Trigonal ScInC3N6 from first principles

This crystal was derived from Ga2C3N6 (R-3c) by replacing 50% of the Ga by In in an ordered pattern, then replacing Ga by Sc.

Method
Structure relaxed by PBEsol in a DFT program. Relaxed separately: the machine-learned potential MACE-MPA-0 and r2SCAN.

Computing times, on virtual CPUs of a shared Intel Xeon (Granite Rapids) server
Method | k-points | One run
PBEsol | 4×4×4 | 1.7 min on 1 CPU
r2SCAN | 4×4×4 | 58 s on 1 CPU
MACE-MPA-0 | n/a | under 1 s on 1 CPU
One run is the wall time to compute the 22-atom cell from scratch, at fixed geometry with those k-points, plus any analysis of its bands, orbitals and charges, which differs between methods.

The formation energy's elemental references include diamond-cubic C.

Properties
Band gap (eV): PBEsol gives 2.70, r2SCAN gives 3.21
Formation energy (eV/atom): PBEsol gives −0.374, MACE-MPA-0 gives −0.431, r2SCAN gives −0.484
Volume per atom (Å³): PBEsol gives 13.79, MACE-MPA-0 gives 14.22, r2SCAN gives 13.81
Bulk modulus (GPa): MACE-MPA-0 gives 76
Harmonic-mean electron mass (m_e): PBEsol gives 1.016, r2SCAN gives 1.058
Harmonic-mean hole mass (m_e): PBEsol gives 1.16, r2SCAN gives 1.20
Highest TO phonon at Γ (cm⁻¹): PBEsol gives 2230, MACE-MPA-0 gives 2295

In PBEsol the gap is direct; the valence edge is mainly N p.

Stability
At 0 K, PBEsol finds no imaginary vibration at the zone centre.

Structure
The crystal is trigonal, R3c (No. 161, hexagonal axes), with a = 6.025 Å, c = 28.951 Å. Its sites are C 18b (0.0038, 0.3030, 0.2500); N 18b (0.3242, 0.0603, 0.2092), 18b (0.0719, 0.3363, 0.2905); In 6a (0, 0, 0.3360); Sc 6a (0, 0, 0.1653). Sc has 6 N at 2.18 to 2.20 Å; In has 6 N at 2.21 to 2.27 Å.